Relaxed structures: MgTa2O6

Biaxial strain was applied to MgTa2O6 in the (001) plane. Positive strain is tensile. The atoms and the rest of the lattice relaxed, so that the only stress is the imposed one.

MgTa2O6 (P42/mnm), relaxed in HSE06 (our DFT code):
{"group": "P4_2/mnm", "cell": {"a": 4.723, "c": 9.185}, "sites": [["Mg", "2a", 0, 0, 0], ["O", "4f", 0.1883, 0.8117, 0.5], ["O", "8j", 0.2025, 0.7975, 0.1762], ["Ta", "4e", 0, 0, 0.3321]]}

MgTa2O6 (P42/mnm), relaxed in TPSS (VASP):
{"group": "P4_2/mnm", "cell": {"a": 4.758, "c": 9.243}, "sites": [["Mg", "2a", 0, 0, 0], ["O", "4f", 0.1899, 0.8101, 0.5], ["O", "8j", 0.2022, 0.7978, 0.1754], ["Ta", "4e", 0, 0, 0.3321]]}

MgTa2O6 (P42/mnm), -1.5% biaxial strain in the (001) plane, relaxed in HSE06 (our DFT code):
{"group": "P4_2/mnm", "cell": {"a": 4.652, "c": 9.273}, "sites": [["Mg", "2a", 0, 0, 0], ["O", "4f", 0.19, 0.81, 0.5], ["O", "8j", 0.2013, 0.7987, 0.1757], ["Ta", "4e", 0, 0, 0.3333]]}

MgTa2O6 (P42/mnm), -1.5% biaxial strain in the (001) plane, relaxed in PBEsol (our DFT code):
{"group": "P4_2/mnm", "cell": {"a": 4.656, "c": 9.266}, "sites": [["Mg", "2a", 0, 0, 0], ["O", "4f", 0.1911, 0.8089, 0.5], ["O", "8j", 0.2013, 0.7987, 0.1755], ["Ta", "4e", 0, 0, 0.3334]]}

MgTa2O6 (P42/mnm), -3% biaxial strain in the (001) plane, relaxed in HSE06 (our DFT code):
{"group": "P4_2/mnm", "cell": {"a": 4.581, "c": 9.373}, "sites": [["Mg", "2a", 0, 0, 0], ["O", "4f", 0.1914, 0.8086, 0.5], ["O", "8j", 0.1999, 0.8001, 0.1754], ["Ta", "4e", 0, 0, 0.3346]]}

MgTa2O6 (P42/mnm), -3% biaxial strain in the (001) plane, relaxed in PBEsol (our DFT code):
{"group": "P4_2/mnm", "cell": {"a": 4.585, "c": 9.368}, "sites": [["Mg", "2a", 0, 0, 0], ["O", "4f", 0.1924, 0.8076, 0.5], ["O", "8j", 0.1998, 0.8002, 0.1752], ["Ta", "4e", 0, 0, 0.3347]]}

MgTa2O6 (P42/mnm), -4.5% biaxial strain in the (001) plane, relaxed in HSE06 (our DFT code):
{"group": "P4_2/mnm", "cell": {"a": 4.51, "c": 9.487}, "sites": [["Mg", "2a", 0, 0, 0], ["O", "4f", 0.1925, 0.8075, 0.5], ["O", "8j", 0.1983, 0.8017, 0.1752], ["Ta", "4e", 0, 0, 0.336]]}

MgTa2O6 (P42/mnm), -4.5% biaxial strain in the (001) plane, relaxed in PBEsol (our DFT code):
{"group": "P4_2/mnm", "cell": {"a": 4.514, "c": 9.485}, "sites": [["Mg", "2a", 0, 0, 0], ["O", "4f", 0.1934, 0.8066, 0.5], ["O", "8j", 0.1981, 0.8019, 0.1751], ["Ta", "4e", 0, 0, 0.3361]]}

MgTa2O6 (P42/mnm), -4.5% biaxial strain in the (001) plane, relaxed in r2SCAN (our DFT code):
{"group": "P4_2/mnm", "cell": {"a": 4.512, "c": 9.494}, "sites": [["Mg", "2a", 0, 0, 0], ["O", "4f", 0.1934, 0.8066, 0.5], ["O", "8j", 0.198, 0.802, 0.1748], ["Ta", "4e", 0, 0, 0.336]]}

MgTa2O6 (P42/mnm), -4.5% biaxial strain in the (001) plane, relaxed in TPSS (VASP):
{"group": "P4_2/mnm", "cell": {"a": 4.544, "c": 9.552}, "sites": [["Mg", "2a", 0, 0, 0], ["O", "4f", 0.1938, 0.8063, 0.5], ["O", "8j", 0.1978, 0.8022, 0.1746], ["Ta", "4e", 0, 0, 0.336]]}

MgTa2O6 (P42/mnm), -4.5% biaxial strain in the (001) plane, other dimensions held, relaxed in HSE06 (our DFT code):
{"group": "P4_2/mnm", "cell": {"a": 4.51, "c": 9.185}, "sites": [["Mg", "2a", 0, 0, 0], ["O", "4f", 0.1944, 0.8056, 0.5], ["O", "8j", 0.1986, 0.8014, 0.1723], ["Ta", "4e", 0, 0, 0.3345]]}

MgTa2O6 (P42/mnm), -4.5% biaxial strain in the (001) plane, other dimensions held, relaxed in PBEsol (our DFT code):
{"group": "P4_2/mnm", "cell": {"a": 4.514, "c": 9.176}, "sites": [["Mg", "2a", 0, 0, 0], ["O", "4f", 0.1954, 0.8046, 0.5], ["O", "8j", 0.1984, 0.8016, 0.172], ["Ta", "4e", 0, 0, 0.3346]]}

MgTa2O6 (P42/mnm), -4.5% biaxial strain in the (001) plane, other dimensions held, relaxed in r2SCAN (our DFT code):
{"group": "P4_2/mnm", "cell": {"a": 4.512, "c": 9.191}, "sites": [["Mg", "2a", 0, 0, 0], ["O", "4f", 0.1953, 0.8047, 0.5], ["O", "8j", 0.1984, 0.8016, 0.1719], ["Ta", "4e", 0, 0, 0.3346]]}
